Relaxed structures: SrGeF6

In SrGeF6, every F atom was replaced by H, Cl or Br. Each began in the structure of SrGeF6, and the atoms and the lattice relaxed within its symmetry.

SrGeF6 (R-3m), relaxed in PBEsol (GPAW):
{"group": "R-3m", "cell": {"a": 7.136, "c": 6.8}, "sites": [["F", "18h", 0.0995, 0.5498, 0.3287], ["Ge", "3b", 0, 0, 0.5], ["Sr", "3a", 0, 0, 0]]}

SrGeF6 (R-3m), relaxed in SOGGA (VASP):
{"group": "R-3m", "cell": {"a": 7.117, "c": 6.791}, "sites": [["F", "18h", 0.0997, 0.5498, 0.3282], ["Ge", "3b", 0, 0, 0.5], ["Sr", "3a", 0, 0, 0]]}

SrGeH6 (R-3m), relaxed in PBEsol (GPAW):
{"group": "R-3m", "cell": {"a": 6.66, "c": 6.251}, "sites": [["Ge", "3b", 0, 0, 0.5], ["H", "18h", 0.0991, 0.5495, 0.3304], ["Sr", "3a", 0, 0, 0]]}

SrGeH6 (R-3m), relaxed in SOGGA (VASP):
{"group": "R-3m", "cell": {"a": 6.622, "c": 6.219}, "sites": [["Ge", "3b", 0, 0, 0.5], ["H", "18h", 0.0992, 0.5496, 0.3305], ["Sr", "3a", 0, 0, 0]]}

SrGeCl6 (R-3m), unstable to distortion according to a learned potential, relaxed in PBEsol (GPAW):
{"group": "R-3m", "cell": {"a": 10.593, "c": 7.192}, "sites": [["Cl", "18h", 0.1023, 0.2045, 0.6876], ["Ge", "3b", 0, 0, 0.5], ["Sr", "3a", 0, 0, 0]]}

SrGeCl6 (R-3m), unstable to distortion according to a learned potential, relaxed in SOGGA (VASP) (doubtful: it relaxed to a cell whose proportions differ from the given one's by over 8%):
{"group": "R-3m", "cell": {"a": 10.76, "c": 7.138}, "sites": [["Cl", "18h", 0.1005, 0.201, 0.6878], ["Ge", "3b", 0, 0, 0.5], ["Sr", "3a", 0, 0, 0]]}

SrGeCl6 (R-3m), unstable to distortion according to a learned potential, relaxed in HSE06 (VASP) (doubtful: it relaxed to a cell whose proportions differ from the given one's by over 8%):
{"group": "R-3m", "cell": {"a": 11.377, "c": 7.179}, "sites": [["Cl", "18h", 0.0952, 0.1904, 0.6867], ["Ge", "3b", 0, 0, 0.5], ["Sr", "3a", 0, 0, 0]]}

SrGeBr6 (R-3m), relaxed in PBEsol (GPAW):
{"group": "R-3m", "cell": {"a": 11.542, "c": 7.431}, "sites": [["Br", "18h", 0.1023, 0.2046, 0.6943], ["Ge", "3b", 0, 0, 0.5], ["Sr", "3a", 0, 0, 0]]}

SrGeBr6 (R-3m), relaxed in SOGGA (VASP):
{"group": "R-3m", "cell": {"a": 11.53, "c": 7.404}, "sites": [["Br", "18h", 0.102, 0.2041, 0.6939], ["Ge", "3b", 0, 0, 0.5], ["Sr", "3a", 0, 0, 0]]}

SrGeBr6 (R-3m), relaxed in HSE06 (VASP) (doubtful: it relaxed to a cell whose proportions differ from the given one's by over 8%):
{"group": "R-3m", "cell": {"a": 12.595, "c": 7.446}, "sites": [["Br", "18h", 0.0935, 0.1871, 0.6926], ["Ge", "3b", 0, 0, 0.5], ["Sr", "3a", 0, 0, 0]]}
